Relaxed structures: TiRuO4

Shear strain was applied to TiRuO4 between [001] and [010]. The strain is the decrease of the right angle between them, in hundredths of a radian. Indices refer to the conventional cell of the ordered crystal (Cmmm). On the tetragonal axes of the simpler crystal in which Ti and Ru aren't told apart, [001] is of the type <001> and [010] is of the type <110>. Only the atoms relaxed in the strained cells.

TiRuO4 (Cmmm), +1.2% shear strain between [001] and [010], relaxed in PBEsol (VASP):
{"group": "C2/m", "cell": {"a": 6.465, "b": 6.441, "c": 3.008, "beta": 90.69}, "sites": [["O", "4g", 0, 0.306, 0], ["O", "4i", 0.1925, 0, 0.5035], ["Ru", "2a", 0, 0, 0], ["Ti", "2d", 0, 0.5, 0.5]]}

TiRuO4 (Cmmm), +2.4% shear strain between [001] and [010], relaxed in PBEsol (VASP):
{"group": "C2/m", "cell": {"a": 6.465, "b": 6.441, "c": 3.008, "beta": 91.38}, "sites": [["O", "4g", 0, 0.306, 0], ["O", "4i", 0.1925, 0, 0.5071], ["Ru", "2a", 0, 0, 0], ["Ti", "2d", 0, 0.5, 0.5]]}

TiRuO4 (Cmmm), +3.6% shear strain between [001] and [010], relaxed in PBEsol (VASP):
{"group": "C2/m", "cell": {"a": 6.465, "b": 6.441, "c": 3.009, "beta": 92.06}, "sites": [["O", "4g", 0, 0.306, 0], ["O", "4i", 0.1925, 0, 0.5106], ["Ru", "2a", 0, 0, 0], ["Ti", "2d", 0, 0.5, 0.5]]}
